Orthorhombic Be2C3 from first principles

Be2C3 was derived from Mg2C3 (Pnnm) by replacing Mg by Be.

Method
The geometry is from r2SCAN (our DFT code, 500 eV cutoff) under symmetry constraints. Single-point runs followed with the hybrid HSE06 (our DFT code) and the hybrid DD-RSH-CAM+SOC (our DFT code). Values from PBEsol (our DFT code) follow a separate relaxation.

Computing times, on virtual CPUs of a shared AMD EPYC server
Method | k-points | One run
r2SCAN (our DFT code) | 6×5×9 | 23 s on 1 CPU
PBEsol (our DFT code) | 6×5×9 | 16 s on 1 CPU
GLLB-SC (GPAW) | 6×5×9 | not given
HSE06 (our DFT code) | 3×3×5 | 16 s on 1 CPU
DD-RSH-CAM+SOC (our DFT code) | 3×3×5 | 2.7 min on 1 CPU
One run is the wall time to compute the 10-atom cell from scratch, at fixed geometry with those k-points, plus any analysis of its bands, orbitals and charges, which differs between methods. One run of DD-RSH-CAM+SOC (our DFT code) leaves out the run for its permittivity.

The formation energy's elemental references include diamond-cubic C. DD-RSH-CAM is a range-separated dielectric-dependent hybrid on PBE, with full exact exchange at short range and a share 1/ε∞ at long range. Its range is here the published mean, and isn't fitted. By the cell's electronic permittivity in r2SCAN, 1/ε∞ is 14.6%.

Properties
Property | Method and value
Band gap (eV) | r2SCAN gives 1.36, HSE06 gives 1.83, PBEsol gives 0.96, DD-RSH-CAM+SOC gives 2.06
Formation energy (eV/atom) | r2SCAN gives 0.237, PBEsol gives 0.343
Volume per atom (Å³) | r2SCAN gives 8.19, PBEsol gives 8.07
Mean static permittivity | r2SCAN gives 13.0, PBEsol gives 13.0
Bulk modulus (GPa) | PBEsol gives 148
Harmonic-mean electron mass (m_e) | r2SCAN gives 0.350, PBEsol gives 0.345
Harmonic-mean hole mass (m_e) | r2SCAN gives 0.89
Mean electronic permittivity | r2SCAN gives 6.85, PBEsol gives 7.53
Shear modulus (GPa) | PBEsol gives 105
Debye temperature from elasticity (K) | PBEsol gives 1129
Highest TO phonon at Γ (cm⁻¹) | r2SCAN gives 1880, PBEsol gives 1862

In r2SCAN the gap is indirect; the valence edge is mainly C p; the conduction edge is mainly C p and Be p. The cohesive energies that follow leave out zero-point motion and spin-orbit coupling. Auxiliary-field quantum Monte Carlo (AFQMC, in our DFT code with VASP) gives a cohesive energy of 5.63 ± 0.05 eV/atom at the r2SCAN geometry, while PBEsol gives 6.22, r2SCAN gives 5.79, Hartree-Fock gives 3.93 and the RPA on Hartree-Fock's orbitals gives 5.36.

Stability
At 0 K, r2SCAN finds no imaginary vibration at the zone centre. In r2SCAN it is unstable against its elements.

Structure
{"space_group": "Pnnm (No. 58)", "abc_angstrom": [4.754, 5.477, 3.146], "angles": [90, 90, 90], "sites": [["C", "2a", 0, 0, 0], ["C", "4g", 0.7748, 0.1367, 0], ["Be", "4g", 0.3981, 0.193, 0]]}